Relaxed structures: TiSn3S4Te4

One point defect at a time was put into TiSn3S4Te4: S vacancy (next to 2 Sn and 1 Ti); S vacancy (next to 3 Sn). The perfect cell has 24 atoms. Its lattice was held, and the atoms relaxed.

TiSn3S4Te4 (R3m), relaxed in PBEsol (VASP):
{"group": "R3m", "cell": {"a": 7.819, "c": 18.778}, "sites": [["S", "3a", 0, 0, 0.6155], ["S", "9b", 0.0281, 0.514, 0.1218], ["Sn", "9b", 0.1754, 0.3509, 0.2055], ["Te", "3a", 0, 0, 0.0874], ["Te", "9b", 0.0046, 0.5023, 0.6396], ["Ti", "3a", 0, 0, 0.3967]]}

A neutral S vacancy (next to 2 Sn and 1 Ti) in TiSn3S4Te4 (R3m), 24-atom cell, relaxed in PBEsol (VASP):
23
Lattice="-7.8188 0 0 -3.9094 6.7712 0 -3.9094 2.2571 -12.5188" pbc="T T T"
Te -9.76 3.578 -12.207
Te -7.978 6.663 -12.207
Te -5.59 3.227 -11.758
S -11.811 6.819 -11.553
Sn -7.875 2.196 -10.126
Sn -5.839 5.722 -10.126
Sn -9.97 5.756 -10.044
S -13.542 7.819 -8.562
S -11.734 4.725 -8.523
S -9.959 7.799 -8.523
Te -7.699 4.445 -8.007
Ti -11.741 6.779 -7.399
Te -7.947 2.402 -5.871
Te -6.053 5.681 -5.871
Te -9.89 5.71 -5.502
S -3.984 2.3 -5.332
Sn -2.127 1.228 -3.934
Sn -5.871 1.279 -3.884
Sn -4.043 4.445 -3.884
S -9.942 3.253 -2.319
S -7.789 6.984 -2.319
Te -11.301 6.524 -1.572
Ti -3.418 1.974 -0.929

A neutral S vacancy (next to 3 Sn) in TiSn3S4Te4 (R3m), 24-atom cell, relaxed in PBEsol (VASP):
{"group": "R3m", "cell": {"a": 7.819, "c": 37.556}, "sites": [["S", "3a", 0, 0, 0.3079], ["S", "9b", 0.1814, 0.3629, 0.8938], ["S", "9b", 0.1832, 0.3664, 0.3917], ["Sn", "9b", 0.0165, 0.5082, 0.9364], ["Sn", "9b", 0.0295, 0.5147, 0.436], ["Te", "3a", 0, 0, 0.0589], ["Te", "3a", 0, 0, 0.5492], ["Te", "9b", 0.1711, 0.3422, 0.6498], ["Te", "9b", 0.1717, 0.3434, 0.1542], ["Ti", "3a", 0, 0, 0.1969], ["Ti", "3a", 0, 0, 0.6939]]}
